Mg2GaAl3O8 (R3m)

The starting structure is that of MgAl2O4 (R3m), with 1/4 of the Al replaced by Ga in one ordered arrangement.

How was it computed?
We optimised the atoms and lattice with plane-wave HSE06 in VASP, keeping the symmetry. We then ran G0W0@r2SCAN (VASP) on the result. For comparison we relaxed it with r2SCAN (VASP).

Computing times, on virtual CPUs of a shared AMD EPYC server
Method | k-points | One run
HSE06 (VASP) | 3×3×3 | 5 min on 12 CPUs
r2SCAN (VASP) | 6×6×6 | 4.3 min on 2 CPUs
mBJ (VASP) | 6×6×6 | 6.1 min on 1 CPU
DD-RSH-CAM (VASP) | 3×3×3 | 4.7 min on 8 CPUs
G0W0@r2SCAN (VASP) | 3×3×3 | 6.1 min on 16 CPUs
evGW0@r2SCAN (VASP) | 3×3×3 | 8.6 min on 16 CPUs
G0W0+BSE (VASP) | 5×5×5 | 14 min on 16 CPUs
One run is the wall time to compute the 14-atom cell from scratch, at fixed geometry with those k-points, plus any analysis of its bands, orbitals and charges, which differs between methods. One run of DD-RSH-CAM (VASP) leaves out the run for its permittivity. Semilocal runs correct the energies, forces and stresses of HSE06 (VASP) for a coarse k-mesh, and a single run's time leaves them out. The time of a method with +BSE in its name includes its semilocal bands and screening, but not the run whose gap it borrows.

The G0W0@r2SCAN gap is rough, as its basis and k-mesh aren't fully converged. The HSE06 k-mesh is coarse, which can put its gap about 0.05 eV off.

What does the calculation predict?
Property | HSE06 | G0W0@r2SCAN | r2SCAN
Band gap (eV) | 5.48 | 6.62 | 4.29
Formation energy (eV/atom) | −2.915 | n/a | −3.079
Volume per atom (Å³) | 9.55 | n/a | 9.55
Harmonic-mean electron mass (m_e) | 0.362 | n/a | 0.371

In HSE06 the gap is direct; the valence edge is mainly O p; the conduction edge is mainly Ga s and O s. The self-consistent evGW0@r2SCAN in the program VASP gives a band gap of 6.86 eV. Excitons were added by the Bethe-Salpeter equation (G0W0+BSE, in VASP), on PBEsol bands moved rigidly to the gap of G0W0@r2SCAN. The equation's k-mesh and limited bands can put its refractive index 5% off, or 10% near the absorption edge. Too narrow a borrowed gap puts the excitons too low by as much, and an index too high. In G0W0+BSE, the mean refractive index at 589 nm is 1.76.

What is known of its stability?
At 0 K, PBEsol in the program VASP finds no imaginary vibration at the zone centre.

Where are the atoms?
data_Mg2GaAl3O8
_symmetry_space_group_name_H-M 'R3m'
_symmetry_Int_Tables_number 160
_cell_length_a 5.721
_cell_length_b 5.721
_cell_length_c 14.152
_cell_angle_alpha 90
_cell_angle_beta 90
_cell_angle_gamma 120
loop_
_atom_site_label
_atom_site_fract_x
_atom_site_fract_y
_atom_site_fract_z
O1 0.5137 0.0274 0.2389
O2 0 0 0.7602
O3 0 0 0.243
O4 0.1557 0.3115 0.0923
Mg1 0 0 0.6216
Mg2 0 0 0.9981
Al1 0.3426 0.1713 0.1679
Ga1 0 0 0.3802